Relaxed structures: Cu3Al

One point defect at a time was put into Cu3Al: Al vacancy; Cu-on-Al antisite. The perfect cell has 32 atoms. Its lattice was held, and the atoms relaxed.

A neutral Al vacancy in Cu3Al (Pmmn), 32-atom cell, relaxed in r2SCAN (VASP):
{"group": "Imm2", "cell": {"a": 8.383, "b": 10.266, "c": 8.968}, "sites": [["Al", "2a", 0, 0, 0.1654], ["Al", "2b", 0, 0.5, 0.17], ["Al", "2b", 0, 0.5, 0.6687], ["Al", "8e", 0.2497, 0.2493, 0.8321], ["Cu", "4c", 0.2462, 0, 0.832], ["Cu", "4c", 0.2481, 0, 0.3346], ["Cu", "4d", 0, 0.124, 0.4186], ["Cu", "4d", 0, 0.1251, 0.9152], ["Cu", "4d", 0, 0.2452, 0.6665], ["Cu", "4d", 0, 0.2504, 0.1656], ["Cu", "4d", 0, 0.3742, 0.4202], ["Cu", "4d", 0, 0.3754, 0.9179], ["Cu", "8e", 0.2478, 0.1238, 0.5822], ["Cu", "8e", 0.2499, 0.3754, 0.5823]]}

A neutral Al vacancy in Cu3Al (Pmmn), 32-atom cell, relaxed in PBEsol (Quantum ESPRESSO):
{"group": "Imm2", "cell": {"a": 8.342, "b": 10.225, "c": 8.936}, "sites": [["Al", "2a", 0, 0, 0.1655], ["Al", "2b", 0, 0.5, 0.1701], ["Al", "2b", 0, 0.5, 0.6689], ["Al", "8e", 0.2498, 0.2493, 0.832], ["Cu", "4c", 0.2457, 0, 0.8319], ["Cu", "4c", 0.2483, 0, 0.335], ["Cu", "4d", 0, 0.1238, 0.4192], ["Cu", "4d", 0, 0.125, 0.9147], ["Cu", "4d", 0, 0.2447, 0.6663], ["Cu", "4d", 0, 0.2503, 0.1651], ["Cu", "4d", 0, 0.3741, 0.4203], ["Cu", "4d", 0, 0.3751, 0.9182], ["Cu", "8e", 0.2473, 0.1235, 0.5823], ["Cu", "8e", 0.25, 0.3754, 0.5822]]}

A neutral Cu-on-Al antisite in Cu3Al (Pmmn), 32-atom cell, relaxed in r2SCAN (VASP):
{"group": "Imm2", "cell": {"a": 8.383, "b": 10.266, "c": 8.968}, "sites": [["Al", "2a", 0, 0, 0.1662], ["Al", "2b", 0, 0.5, 0.1692], ["Al", "2b", 0, 0.5, 0.6679], ["Al", "8e", 0.25, 0.2504, 0.3323], ["Cu", "2a", 0, 0, 0.6678], ["Cu", "4c", 0.2491, 0, 0.8329], ["Cu", "4c", 0.2498, 0, 0.3337], ["Cu", "4d", 0, 0.1241, 0.4184], ["Cu", "4d", 0, 0.1252, 0.9163], ["Cu", "4d", 0, 0.2486, 0.6667], ["Cu", "4d", 0, 0.2498, 0.1659], ["Cu", "4d", 0, 0.3743, 0.419], ["Cu", "4d", 0, 0.375, 0.9186], ["Cu", "8e", 0.2489, 0.1241, 0.5822], ["Cu", "8e", 0.2499, 0.1247, 0.082]]}

A neutral Cu-on-Al antisite in Cu3Al (Pmmn), 32-atom cell, relaxed in PBEsol (Quantum ESPRESSO):
{"group": "Imm2", "cell": {"a": 8.342, "b": 10.225, "c": 8.936}, "sites": [["Al", "2a", 0, 0, 0.1665], ["Al", "2b", 0, 0.5, 0.1691], ["Al", "2b", 0, 0.5, 0.668], ["Al", "8e", 0.2499, 0.2503, 0.3322], ["Cu", "2a", 0, 0, 0.6683], ["Cu", "4c", 0.2489, 0, 0.8332], ["Cu", "4c", 0.2499, 0.5, 0.8341], ["Cu", "4d", 0, 0.1241, 0.4188], ["Cu", "4d", 0, 0.1251, 0.916], ["Cu", "4d", 0, 0.2486, 0.6664], ["Cu", "4d", 0, 0.2497, 0.1654], ["Cu", "4d", 0, 0.3743, 0.4187], ["Cu", "4d", 0, 0.3748, 0.9187], ["Cu", "8e", 0.2487, 0.124, 0.5824], ["Cu", "8e", 0.2499, 0.1246, 0.0819]]}
